Monoclinic HfZrGe2O8 from first principles

This crystal was built from HfTiO4 (Pmn21; itself made from TiO2 by substitution) by replacing Ti by Ge, then replacing 50% of the Hf by Zr in an ordered pattern.

We optimised the atoms and lattice with plane-wave PBEsol in VASP, keeping the symmetry. We then ran the hybrid HSE06@PBE (GPAW) and mBJ (VASP) on the result. For comparison we relaxed it with the machine-learned potential MACE-MPA-0.

Computing times, on virtual CPUs of a shared server
Method | k-points | One run
PBEsol (VASP) | 6×4×3 | not given
mBJ (VASP) | 6×4×3 | not given
HSE06@PBE (GPAW) | 4×2×2 | 3.2 min on 4 CPUs
MACE-MPA-0 | n/a | under 1 s on 1 CPU
One run is the wall time to compute the 12-atom cell from scratch, at fixed geometry with those k-points, plus any analysis of its bands, orbitals and charges, which differs between methods.

The relaxed crystal lies within 0.1 Å of the higher symmetry Pmm2. In a test of crystals so near a higher symmetry, about one in twenty had stopped over 1 meV per atom short of its minimum. In PBEsol, the valence edge lies off the points of symmetry and was only roughly located, which at times puts the hole mass 10% or more off.

The crystal is monoclinic, Pm (No. 6), with a = 6.167 Å, b = 3.841 Å, c = 9.059 Å, β = 90.0°. Its sites are O 1a (0.250, 0, 0.064), 1b (0.995, 1/2, 0.264), 1a (0.488, 0, 0.758), 1b (0.249, 1/2, 0.906), 1a (0.751, 0, 0.410), 1b (0.512, 1/2, 0.261), 1a (0.005, 0, 0.761), 1b (0.749, 1/2, 0.568); Ge 1a (0.248, 0, 0.860), 1b (0.752, 1/2, 0.364); Zr 1b (0.252, 1/2, 0.142); Hf 1a (0.748, 0, 0.642). Hf has 5 O at 1.92 to 2.10 Å; Zr has 5 O at 1.93 to 2.13 Å; Ge has 5 O at 1.75 to 1.97 Å.

At 0 K, MACE-MPA-0 finds a vibration that is very soft or unstable.

Property | Method and value
Band gap (eV) | PBEsol gives 3.95, HSE06@PBE gives 5.70, mBJ gives 5.81
Formation energy (eV/atom) | PBEsol gives −2.523, MACE-MPA-0 gives −2.584
Volume per atom (Å³) | PBEsol gives 17.88, MACE-MPA-0 gives 18.50
Harmonic-mean electron mass (m_e) | PBEsol gives 0.700
Harmonic-mean hole mass (m_e) | PBEsol gives 3.51

In PBEsol the gap is indirect; the valence edge is mainly O p; the conduction edge is mainly Ge s and O s.